Relaxed structures: YSeH

In strained YSeH, one Y atom in 8 was replaced by Ca, Zr or Hf. All runs used one cell of 24 atoms, in which the atoms and the lattice normal to the strained plane relaxed.

YSeH (P-6m2), under +0.5% of biaxial strain in the (0001) plane (on the ordered crystal's own axes), relaxed in PBE (VASP):
{"group": "P-6m2", "cell": {"a": 3.863, "c": 3.909}, "sites": [["H", "1c", "1/3", "2/3", 0], ["Se", "1f", "2/3", "1/3", 0.5], ["Y", "1a", 0, 0, 0]]}

Ca substituting for Y in YSeH (P-6m2), under +0.5% of biaxial strain in the (0001) plane (on the ordered crystal's own axes), 1 in 8, relaxed in PBE (VASP):
{"group": "P-6m2", "cell": {"a": 7.726, "c": 7.824}, "sites": [["Ca", "1a", 0, 0, 0], ["H", "1e", "2/3", "1/3", 0], ["H", "1f", "2/3", "1/3", 0.5], ["H", "3j", 0.1734, 0.3468, 0], ["H", "3k", 0.1671, 0.3341, 0.5], ["Se", "2h", "1/3", "2/3", 0.2509], ["Se", "6n", 0.3358, 0.1679, 0.2529], ["Y", "1b", 0, 0, 0.5], ["Y", "3j", 0.0005, 0.5003, 0], ["Y", "3k", 0.5002, 0.0004, 0.5]]}

Zr substituting for Y in YSeH (P-6m2), under +0.5% of biaxial strain in the (0001) plane (on the ordered crystal's own axes), 1 in 8, spin-polarized, relaxed in PBE (VASP):
{"group": "P-6m2", "cell": {"a": 7.726, "c": 7.729}, "sites": [["H", "1e", "2/3", "1/3", 0], ["H", "1f", "2/3", "1/3", 0.5], ["H", "3j", 0.1544, 0.3088, 0], ["H", "3k", 0.1672, 0.3344, 0.5], ["Se", "2h", "1/3", "2/3", 0.2458], ["Se", "6n", 0.3286, 0.1643, 0.2464], ["Y", "1b", 0, 0, 0.5], ["Y", "3j", 0.5015, 0.0029, 0], ["Y", "3k", 0.0021, 0.501, 0.5], ["Zr", "1a", 0, 0, 0]]}

Hf substituting for Y in YSeH (P-6m2), under +0.5% of biaxial strain in the (0001) plane (on the ordered crystal's own axes), 1 in 8, relaxed in PBE (VASP):
{"group": "P-6m2", "cell": {"a": 7.726, "c": 7.72}, "sites": [["H", "1e", "2/3", "1/3", 0], ["H", "1f", "2/3", "1/3", 0.5], ["H", "3j", 0.1508, 0.3016, 0], ["H", "3k", 0.1671, 0.3342, 0.5], ["Hf", "1a", 0, 0, 0], ["Se", "2h", "1/3", "2/3", 0.2449], ["Se", "6n", 0.3269, 0.1635, 0.2456], ["Y", "1b", 0, 0, 0.5], ["Y", "3j", 0.502, 0.0041, 0], ["Y", "3k", 0.0026, 0.5013, 0.5]]}
